Orthorhombic TlScZr2O6 from first principles

This crystal was modelled from TlGaZr2O6 (Amm2; itself made from PbZrO3 by substitution) by replacing Ga by Al, then replacing Al by Sc.

Method
Structure relaxed by PBEsol in the program VASP. Relaxed separately: the machine-learned potential MACE-MPA-0.

Computing times, on virtual CPUs of a shared server
Method | k-points | One run
PBEsol (VASP) | 4×6×6 | 3.6 min on 2 CPUs
revTPSS (VASP) | 4×6×6 | 15 min on 2 CPUs
MACE-MPA-0 | n/a | under 1 s on 1 CPU
One run is the wall time to compute the 10-atom cell from scratch, at fixed geometry with those k-points, plus any analysis of its bands, orbitals and charges, which differs between methods.

Spin-orbit coupling is left out of the properties listed below, though the crystal holds Tl.

Structure
The crystal is orthorhombic (Amm2). Its primitive cell in extended XYZ format, in Å:
10
Lattice="7.2799 0 0 0 3.011 4.363 0 -3.011 4.363" pbc="T T T"
O 1.482 -1.583 3.027
O 1.482 1.583 3.027
O 0 0 5.171
O 5.798 -1.583 3.027
O 5.798 1.583 3.027
O 3.64 0 4.722
Sc 0 0 7.159
Zr 1.741 0 4.085
Zr 5.539 0 4.085
Tl 3.64 0 8.168

Zr has 4 O at 1.92 to 2.05 Å; Sc has 5 O at 1.99 to 2.07 Å; Tl has 4 O at 2.70 Å.

Stability
At 0 K, MACE-MPA-0 finds it unstable, with imaginary vibration in a supercell of 80 atoms (down to 44i cm⁻¹).

Properties
Property | Method and value
Band gap (eV) | PBEsol gives 3.27
Formation energy (eV/atom) | PBEsol gives −2.818, MACE-MPA-0 gives −2.883
Volume per atom (Å³) | PBEsol gives 19.13, MACE-MPA-0 gives 21.00
Bulk modulus (GPa) | MACE-MPA-0 gives 40

In PBEsol the gap is indirect; the valence edge is mainly O p and Tl s.